Crystal record: Be2IBr3 (Cm)

Be2IBr3 was modelled from BeBr2 (Ibam) by replacing 25% of the Br by I in an ordered pattern.

How was it computed?
PBE+D3(BJ): plane-wave DFT, gave the structure
r2SCAN+D3(BJ): meta-GGA DFT, relaxed for itself

Computing times, on virtual CPUs of a shared Intel Xeon (Granite Rapids) server
Method | k-points | One run
PBE+D3(BJ) | 6×6×6 | 1.8 min on 1 CPU
r2SCAN+D3(BJ) | 6×6×6 | 2.4 min on 1 CPU
One run is the wall time to compute the 6-atom cell from scratch, at fixed geometry with those k-points, plus any analysis of its bands, orbitals and charges, which differs between methods.

Spin-orbit coupling is left out of the properties listed below, though the crystal holds I. The formation energy's elemental references include the Br2 molecule and the I2 molecule. In PBE+D3(BJ), the valence edge lies off the points of symmetry and was only roughly located, which at times puts the hole mass 10% or more off.

What does the calculation predict?
Band gap (eV): PBE+D3(BJ) gives 4.87, r2SCAN+D3(BJ) gives 5.42
Formation energy (eV/atom): PBE+D3(BJ) gives −1.079
Volume per atom (Å³): PBE+D3(BJ) gives 28.58, r2SCAN+D3(BJ) gives 28.97
Mean static permittivity: PBE+D3(BJ) gives 4.2, r2SCAN+D3(BJ) gives 4.1
Bulk modulus (GPa): PBE+D3(BJ) gives 10
Harmonic-mean electron mass (m_e): PBE+D3(BJ) gives 0.566
Harmonic-mean hole mass (m_e): PBE+D3(BJ) gives 2.52

In PBE+D3(BJ) the gap is indirect; the valence edge is mainly I p and Br p.

What is known of its stability?
At 0 K, PBE+D3(BJ) finds no imaginary vibration at the zone centre. Its PBE+D3(BJ) energy of mixing from BeBr2 and BeI2 in the Ibam structure is +5 meV/atom.

Where are the atoms?
{"space_group": "Cm (No. 8)", "abc_angstrom": [12.092, 5.605, 5.667], "angles": [90, 116.76, 90], "sites": [["Be", "4b", 0.4979, 0.245, 0.9936], ["I", "2a", 0.1261, 0, 0.3563], ["Br", "2a", 0.8874, 0, 0.6837], ["Br", "2a", 0.385, 0, 0.0956], ["Br", "2a", 0.6057, 0, 0.8772]]}

Be has 3 Br at 2.19 and 1 I at 2.41 Å.